Computed properties of EuGeSb2 (P3m1)

EuGeSb2 was derived from EuSiSb2 (P3m1; itself made from GaN by substitution) by replacing Si by Ge.

Method
Structure relaxed by PBEsol in the program VASP. Relaxed separately: the machine-learned potential SevenNet-l3i5.

Computing times, on virtual CPUs of a shared server
Method | k-points | One run
PBEsol (VASP) | 11×11×4 | 3.9 min on 16 CPUs
SevenNet-l3i5 | n/a | under 1 s on 1 CPU
One run is the wall time to compute the 4-atom cell from scratch, at fixed geometry with those k-points, plus any analysis of its bands, orbitals and charges, which differs between methods.

A machine-learned potential finds that this structure, once disturbed, distorts and gains at least 224 meV per atom. The density of states is a broadened average over interpolated bands, and can be 20% or more from the value at the Fermi level itself. The orbitals' densities at the program's own Fermi level add up to more than the PBEsol density of states. Two such values in three are over 10% too low, and some by half. PBEsol: Without U the 4f levels lie too near the Fermi level. The Fermi velocity is from interpolated bands, which at times puts it 10 to 20% too low. The spins were started parallel, and another order may lie lower.

Structure
The crystal is trigonal, P3m1 (No. 156), with a = 4.024 Å, c = 9.239 Å. Its sites are Ge 1a (0, 0, 0.024); Sb 1b (1/3, 2/3, 0.884), 1a (0, 0, 0.307); Eu 1b (1/3, 2/3, 0.536).

Properties
Property | PBEsol | SevenNet-l3i5
Formation energy (eV/atom) | −0.036 | −0.153
Spin moment per atom (μB) | 1.92 | n/a
Volume per atom (Å³) | 32.38 | 37.40
Bulk modulus (GPa) | n/a | 21
Density of states at E_F (states/eV per atom) | 0.95 | n/a
Mean Fermi velocity (10⁵ m/s) | 2.5 | n/a

It has no band gap in PBEsol, and the states at the Fermi level are mainly Eu f and Sb p. Local-orbital PBEsol in the program PySCF disagrees on the density of states at E_F, giving 0.70 states/eV per atom.

Stability
At 0 K, SevenNet-l3i5 finds no imaginary vibration in a supercell of 16 atoms.